Relaxed structures: InGaSSe

Sheets with different numbers of (0001) layers were taken from layered InGaSSe, stacked as in the bulk. Indices refer to the conventional cell of the ordered crystal (R3m). Each sheet stands free in vacuum, and its atoms and in-plane lattice relaxed.

InGaSSe (R3m), relaxed in PBE+D3(BJ) (VASP):
{"group": "R3m", "cell": {"a": 3.802, "c": 24.183}, "sites": [["Ga", "3a", 0, 0, 0.0024], ["In", "3a", 0, 0, 0.894], ["S", "3a", 0, 0, 0.377], ["Se", "3a", 0, 0, 0.1689]]}
